Computed properties of CaFeBiHfO6 (R3)

This crystal was derived from CaBi2HfO6 (R3) by replacing 50% of the Bi by Fe in an ordered pattern.

Method
Our DFT code relaxed the cell in HSE06, with our DFT code's soft PAW datasets, plane waves to 420 eV, Gaussian smearing of 0.1 eV, and energies, forces and stresses corrected to twice the k-points along each axis by r2SCAN's change. A copy was also relaxed with r2SCAN (our DFT code).

Computing times, on virtual CPUs of a shared AMD EPYC server
Method | k-points | One run
HSE06 (our DFT code) | 3×3×3 | 94 s on 1 CPU
r2SCAN (our DFT code) | 7×7×7 | 3.1 min on 1 CPU
r2SCAN+rVV10 (our DFT code) | 7×7×7 | 64 s on 2 CPUs
MS-B86bl (VASP) | 7×7×7 | not given
RS-DDH (our DFT code) | 4×4×4 | 81 s on 2 CPUs
HSE06+BSE (VASP) | 6×6×6 | not given
PBEsol+DMFT (w2dynamics) | 8×8×8 | not given
One run is the wall time to compute the 10-atom cell from scratch, at fixed geometry with those k-points, plus any analysis of its bands, orbitals and charges, which differs between methods. One run of RS-DDH (our DFT code) leaves out the run for its permittivity. Semilocal runs correct the energies, forces and stresses of HSE06 (our DFT code) for a coarse k-mesh, and a single run's time leaves them out. The time of a method with +BSE in its name includes its semilocal bands and screening, but not the run whose gap it borrows. DMFT's k-points and times are for primitive cells, which can have fewer atoms, and one run covers its bands and all the iterations of its loop.

Spin-orbit coupling is left out of the properties listed below, though the crystal holds Bi. The HSE06 k-mesh is coarse, which can put its gap about 0.05 eV off. Bulk CaFeBiHfO6 was computed with parallel spins. At its relaxed geometry under PBEsol, the lower of two antiparallel starts ends about 15 meV per magnetic atom lower, so the moment, gap and stability given are not the ground state's.

Structure
The crystal is trigonal (R3). Its primitive cell in JSON:
{"lattice_angstrom": [[-2.7457, -1.5853, -5.1036], [0.0, 3.1705, -5.1036], [2.7457, -1.5853, -5.1036]], "species": ["O", "O", "O", "O", "O", "O", "Ca", "Hf", "Fe", "Bi"], "fractional": [[0.6074, 0.8501, 0.1958], [0.8501, 0.1958, 0.6074], [0.1958, 0.6074, 0.8501], [0.0801, 0.6766, 0.4425], [0.6766, 0.4425, 0.0801], [0.4425, 0.0801, 0.6766], [0.0039, 0.0039, 0.0039], [0.4878, 0.4878, 0.4878], [0.7905, 0.7905, 0.7905], [0.2769, 0.2769, 0.2769]]}

Properties
Property | Method and value
Band gap (eV) | HSE06 gives 2.96, r2SCAN gives 1.56
Formation energy (eV/atom) | HSE06 gives −2.358, r2SCAN gives −2.468
Spin moment per atom (μB) | HSE06 gives 0.50, r2SCAN gives 0.50
Volume per atom (Å³) | HSE06 gives 13.33, r2SCAN gives 13.32

LDA in the program GPAW disagrees on the band gap, giving 0.50 eV. PBEsol in our DFT code disagrees on the band gap, giving 0.75 eV. Dynamical mean-field theory (PBEsol+DMFT in w2dynamics; U = 7.2 eV and J = 0.82 eV on Fe d; a static U of 8 eV on O p) describes the paramagnet at 600 K. Such results depend on U and J, and a gap is typically 0.6 eV off. The paramagnet is an insulator, whose states are 30% Fe d just below the gap and 24% just above. It has a gap of about 3.6 eV and unscreened d moments of up to 4.7 μB. Excitons were added by the Bethe-Salpeter equation (HSE06+BSE, in VASP), on r2SCAN bands moved rigidly to the gap of HSE06. In tests, such excitons' binding energies lay 10 to 90% above those of published calculations. The ions are held still. In a polar crystal their screening weakens the real binding, at times severalfold if it is well under 1 eV. In a magnet the binding energy is rough, and excitons that flip a spin are left out. The equation's k-mesh and limited bands can put its refractive index 5% off, or 10% near the absorption edge. HSE06's gap is often 1 to 3 eV too narrow in a wide-gap crystal, and about 1 eV in a thin film, which puts the excitons too low by as much, and an index up to 15% too high. In HSE06+BSE, the lowest direct exciton's binding energy is 0.58 eV, the lowest bright exciton's energy is 2.92 eV and the mean refractive index at 589 nm is 2.37. The binding energy counts from the smallest direct gap, and that exciton is bright.

Stability
At 0 K, HSE06 finds no imaginary vibration at the zone centre. Its HSE06 energy of mixing from CaBi2HfO6 and CaFe2HfO6 in the R3 structure is +27 meV/atom.